Relaxed structures: BaSrTiSnO6

Hydrostatic pressure was applied to BaSrTiSnO6. The atoms and the lattice relaxed at each pressure.

BaSrTiSnO6 (Pmmm), unstable to distortion according to a learned potential, relaxed in PBE (VASP):
{"group": "Pmmm", "cell": {"a": 4.075, "b": 5.73, "c": 5.75}, "sites": [["Ba", "1f", 0.5, 0.5, 0], ["O", "1b", 0.5, 0, 0], ["O", "1h", 0.5, 0.5, 0.5], ["O", "4u", 0, 0.253, 0.2603], ["Sn", "1a", 0, 0, 0], ["Sr", "1d", 0.5, 0, 0.5], ["Ti", "1g", 0, 0.5, 0.5]]}

BaSrTiSnO6 (Pmmm), at 2.5 GPa, relaxed in PBE (VASP):
{"group": "Pmmm", "cell": {"a": 4.053, "b": 5.7, "c": 5.72}, "sites": [["Ba", "1f", 0.5, 0.5, 0], ["O", "1b", 0.5, 0, 0], ["O", "1h", 0.5, 0.5, 0.5], ["O", "4u", 0, 0.2528, 0.2603], ["Sn", "1a", 0, 0, 0], ["Sr", "1d", 0.5, 0, 0.5], ["Ti", "1g", 0, 0.5, 0.5]]}

BaSrTiSnO6 (Pmmm), at 5 GPa, relaxed in PBE (VASP):
{"group": "Pmmm", "cell": {"a": 4.032, "b": 5.671, "c": 5.693}, "sites": [["Ba", "1f", 0.5, 0.5, 0], ["O", "1b", 0.5, 0, 0], ["O", "1h", 0.5, 0.5, 0.5], ["O", "4u", 0, 0.2527, 0.2604], ["Sn", "1a", 0, 0, 0], ["Sr", "1d", 0.5, 0, 0.5], ["Ti", "1g", 0, 0.5, 0.5]]}

BaSrTiSnO6 (Pmmm), at 7.5 GPa, relaxed in PBE (VASP):
{"group": "Pmmm", "cell": {"a": 4.013, "b": 5.645, "c": 5.667}, "sites": [["Ba", "1f", 0.5, 0.5, 0], ["O", "1b", 0.5, 0, 0], ["O", "1h", 0.5, 0.5, 0.5], ["O", "4u", 0, 0.2525, 0.2605], ["Sn", "1a", 0, 0, 0], ["Sr", "1d", 0.5, 0, 0.5], ["Ti", "1g", 0, 0.5, 0.5]]}

BaSrTiSnO6 (Pmmm), at 7.5 GPa, relaxed in r2SCAN (VASP):
{"group": "Pmmm", "cell": {"a": 3.983, "b": 5.609, "c": 5.63}, "sites": [["Ba", "1f", 0.5, 0.5, 0], ["O", "1b", 0.5, 0, 0], ["O", "1h", 0.5, 0.5, 0.5], ["O", "4u", 0, 0.2518, 0.2602], ["Sn", "1a", 0, 0, 0], ["Sr", "1d", 0.5, 0, 0.5], ["Ti", "1g", 0, 0.5, 0.5]]}
